Relaxed structures: In2TeSe

In a sheet of In2TeSe, one Te atom in 9 was replaced by As or Br. All runs used one cell of 36 atoms, in which the atoms and the in-plane lattice relaxed.

As substituting for Te in a sheet of In2TeSe, 1 in 9, relaxed in PBEsol:
36
Lattice="0 12.299 0 -10.6513 -6.1495 0 0 0 18.4648" pbc="T T F"
Se -7.112 -4.101 6.499
Se -10.647 -2.06 6.499
Se -3.543 -2.041 6.499
Se -7.101 0 6.481
Se 0 0 6.465
Se -3.543 2.041 6.499
Se -10.647 2.06 6.499
Se -7.112 4.101 6.499
Se -3.55 6.15 6.486
In -5.916 -2.053 7.697
In -9.471 0 7.697
In -5.916 2.053 7.697
In -2.366 4.099 7.704
In -5.918 6.15 7.704
In -2.366 8.2 7.704
In -9.48 -4.121 7.752
In -2.342 0 7.752
In -9.48 4.121 7.752
In -9.577 -4.289 10.522
In -5.917 -2.05 10.464
In -9.468 0 10.464
In -2.149 0 10.522
In -5.917 2.05 10.464
In -2.365 4.096 10.475
In -9.577 4.289 10.522
In -5.922 6.15 10.475
In -2.365 8.203 10.475
Te -7.13 -4.099 11.961
Te -10.636 -2.075 11.961
Te -3.536 -2.025 11.961
Te -7.101 0 11.981
As 0 0 12.02
Te -3.536 2.025 11.961
Te -10.636 2.075 11.961
Te -7.13 4.099 11.961
Te -3.55 6.15 11.987

Br substituting for Te in a sheet of In2TeSe, 1 in 9, relaxed in PBEsol:
36
Lattice="0 12.4555 0 -10.7868 -6.2278 0 0 0 18.4648" pbc="T T F"
Se 0 0 6.5
Se -3.621 2.1 6.527
Se -7.157 4.142 6.527
Se -0.008 4.186 6.527
Se -3.596 6.228 6.53
Se -7.157 8.313 6.527
Se -0.008 8.269 6.527
Se -3.621 10.355 6.527
Se -7.191 0 6.581
In -9.581 -4.139 7.625
In -2.411 0 7.625
In -9.581 4.139 7.625
In -2.401 4.158 7.717
In -5.985 6.228 7.717
In -2.401 8.297 7.717
In -5.992 -2.077 7.761
In -9.589 0 7.761
In -5.992 2.077 7.761
In -9.5 -4 10.407
In -2.573 0 10.407
In -9.5 4 10.407
In -5.992 -2.078 10.549
In -9.59 0 10.549
In -5.992 2.078 10.549
In -2.403 4.163 10.495
In -5.98 6.228 10.495
In -2.403 8.293 10.495
Br 0 0 11.576
Te -7.191 0 12.02
Te -3.559 2.075 12.001
Te -0.018 4.12 12.001
Te -7.21 4.183 12.001
Te -3.596 6.228 11.99
Te -7.21 8.272 12.001
Te -0.018 8.335 12.001
Te -3.559 10.38 12.001
